Relaxed structures: Nb3CN2

Biaxial strain was applied to Nb3CN2 in the (001) plane. Positive strain is tensile. Indices refer to the conventional cell of the ordered crystal (C2/m). On the cubic axes of the simpler crystal in which C and N aren't told apart, (001) is of the type {311}. The atoms and the rest of the lattice relaxed, so that the only stress is the imposed one.

Nb3CN2 (C2/m), unstable to distortion according to a learned potential, relaxed in PBEsol (Quantum ESPRESSO):
{"group": "C2/m", "cell": {"a": 10.332, "b": 3.112, "c": 8.811, "beta": 115.28}, "sites": [["C", "4i", 0.167, 0.5, 0.5836], ["N", "4i", 0.0039, 0, 0.7521], ["N", "4i", 0.1627, 0.5, 0.0818], ["Nb", "2a", 0, 0, 0], ["Nb", "2c", 0, 0, 0.5], ["Nb", "4i", 0.1696, 0.5, 0.3372], ["Nb", "4i", 0.1723, 0.5, 0.8336]]}

Nb3CN2 (C2/m), unstable to distortion according to a learned potential, relaxed in rSCAN (VASP):
{"group": "C2/m", "cell": {"a": 10.479, "b": 3.155, "c": 8.928, "beta": 115.21}, "sites": [["C", "4i", 0.1661, 0.5, 0.5827], ["N", "4i", 0.0038, 0, 0.7528], ["N", "4i", 0.1614, 0.5, 0.0804], ["Nb", "2a", 0, 0, 0], ["Nb", "2c", 0, 0, 0.5], ["Nb", "4i", 0.1724, 0.5, 0.3397], ["Nb", "4i", 0.1742, 0.5, 0.8323]]}

Nb3CN2 (C2/m), unstable to distortion according to a learned potential, relaxed in PBE (CP2K):
{"group": "C2/m", "cell": {"a": 10.465, "b": 3.153, "c": 8.923, "beta": 115.26}, "sites": [["C", "4i", 0.1669, 0.5, 0.5833], ["N", "4i", 0.004, 0, 0.7524], ["N", "4i", 0.1624, 0.5, 0.0814], ["Nb", "2a", 0, 0, 0], ["Nb", "2c", 0, 0, 0.5], ["Nb", "4i", 0.1706, 0.5, 0.3384], ["Nb", "4i", 0.1728, 0.5, 0.8327]]}

Nb3CN2 (C2/m), -0.75% biaxial strain in the (001) plane, relaxed in PBEsol (Quantum ESPRESSO):
{"group": "C2/m", "cell": {"a": 10.253, "b": 3.089, "c": 8.819, "beta": 114.69}, "sites": [["C", "4i", 0.167, 0.5, 0.5842], ["N", "4i", 0.0032, 0, 0.7518], ["N", "4i", 0.1631, 0.5, 0.0828], ["Nb", "2a", 0, 0, 0], ["Nb", "2c", 0, 0, 0.5], ["Nb", "4i", 0.1695, 0.5, 0.338], ["Nb", "4i", 0.1714, 0.5, 0.8338]]}

Nb3CN2 (C2/m), -0.75% biaxial strain in the (001) plane, relaxed in PBE (CP2K):
{"group": "C2/m", "cell": {"a": 10.386, "b": 3.129, "c": 8.933, "beta": 114.64}, "sites": [["C", "4i", 0.1668, 0.5, 0.584], ["N", "4i", 0.0032, 0, 0.7521], ["N", "4i", 0.1628, 0.5, 0.0826], ["Nb", "2a", 0, 0, 0], ["Nb", "2c", 0, 0, 0.5], ["Nb", "4i", 0.1706, 0.5, 0.3394], ["Nb", "4i", 0.1718, 0.5, 0.8329]]}

Nb3CN2 (C2/m), -1.5% biaxial strain in the (001) plane, relaxed in PBEsol (Quantum ESPRESSO):
{"group": "C2/m", "cell": {"a": 10.176, "b": 3.066, "c": 8.832, "beta": 114.02}, "sites": [["C", "4i", 0.1669, 0.5, 0.5856], ["N", "4i", 0.0023, 0, 0.7516], ["N", "4i", 0.1634, 0.5, 0.0848], ["Nb", "2a", 0, 0, 0], ["Nb", "2c", 0, 0, 0.5], ["Nb", "4i", 0.1697, 0.5, 0.3398], ["Nb", "4i", 0.1707, 0.5, 0.8351]]}

Nb3CN2 (C2/m), -1.5% biaxial strain in the (001) plane, relaxed in PBE (CP2K):
{"group": "C2/m", "cell": {"a": 10.307, "b": 3.105, "c": 8.95, "beta": 113.99}, "sites": [["C", "4i", 0.1668, 0.5, 0.5857], ["N", "4i", 0.0022, 0, 0.7517], ["N", "4i", 0.1632, 0.5, 0.0849], ["Nb", "2a", 0, 0, 0], ["Nb", "2c", 0, 0, 0.5], ["Nb", "4i", 0.1708, 0.5, 0.3414], ["Nb", "4i", 0.1709, 0.5, 0.8344]]}

Nb3CN2 (C2/m), -2.25% biaxial strain in the (001) plane, relaxed in PBEsol (Quantum ESPRESSO):
{"group": "C2/m", "cell": {"a": 10.098, "b": 3.042, "c": 8.864, "beta": 113.34}, "sites": [["C", "4i", 0.1671, 0.5, 0.589], ["N", "4i", 0.0015, 0, 0.7515], ["N", "4i", 0.1635, 0.5, 0.0887], ["Nb", "2a", 0, 0, 0], ["Nb", "2c", 0, 0, 0.5], ["Nb", "4i", 0.17, 0.5, 0.3433], ["Nb", "4i", 0.1703, 0.5, 0.8388]]}

Nb3CN2 (C2/m), -2.25% biaxial strain in the (001) plane, relaxed in rSCAN (VASP):
{"group": "C2/m", "cell": {"a": 10.243, "b": 3.084, "c": 9.028, "beta": 113.55}, "sites": [["C", "4i", 0.1672, 0.5, 0.5922], ["N", "4i", 0.0015, 0, 0.7524], ["N", "4i", 0.1621, 0.5, 0.0913], ["Nb", "2a", 0, 0, 0], ["Nb", "2c", 0, 0, 0.5], ["Nb", "4i", 0.1722, 0.5, 0.8432], ["Nb", "4i", 0.1723, 0.5, 0.3487]]}

Nb3CN2 (C2/m), -2.25% biaxial strain in the (001) plane, relaxed in PBE (CP2K):
{"group": "C2/m", "cell": {"a": 10.229, "b": 3.081, "c": 8.987, "beta": 113.39}, "sites": [["C", "4i", 0.1671, 0.5, 0.5893], ["N", "4i", 0.0014, 0, 0.7517], ["N", "4i", 0.1633, 0.5, 0.089], ["Nb", "2a", 0, 0, 0], ["Nb", "2c", 0, 0, 0.5], ["Nb", "4i", 0.1705, 0.5, 0.8384], ["Nb", "4i", 0.1708, 0.5, 0.3448]]}

Nb3CN2 (C2/m), -2.25% biaxial strain in the (001) plane, other dimensions held, relaxed in PBEsol (Quantum ESPRESSO):
{"group": "C2/m", "cell": {"a": 10.099, "b": 3.042, "c": 8.775, "beta": 114.79}, "sites": [["C", "4i", 0.1673, 0.5, 0.5852], ["N", "4i", 0.003, 0, 0.7517], ["N", "4i", 0.1635, 0.5, 0.084], ["Nb", "2a", 0, 0, 0], ["Nb", "2c", 0, 0, 0.5], ["Nb", "4i", 0.1684, 0.5, 0.3382], ["Nb", "4i", 0.1708, 0.5, 0.8346]]}

Nb3CN2 (C2/m), -2.25% biaxial strain in the (001) plane, other dimensions held, relaxed in PBE (CP2K):
{"group": "C2/m", "cell": {"a": 10.229, "b": 3.081, "c": 8.887, "beta": 114.73}, "sites": [["C", "4i", 0.1672, 0.5, 0.5853], ["N", "4i", 0.0029, 0, 0.7518], ["N", "4i", 0.1633, 0.5, 0.0841], ["Nb", "2a", 0, 0, 0], ["Nb", "2c", 0, 0, 0.5], ["Nb", "4i", 0.1694, 0.5, 0.3396], ["Nb", "4i", 0.1711, 0.5, 0.8341]]}
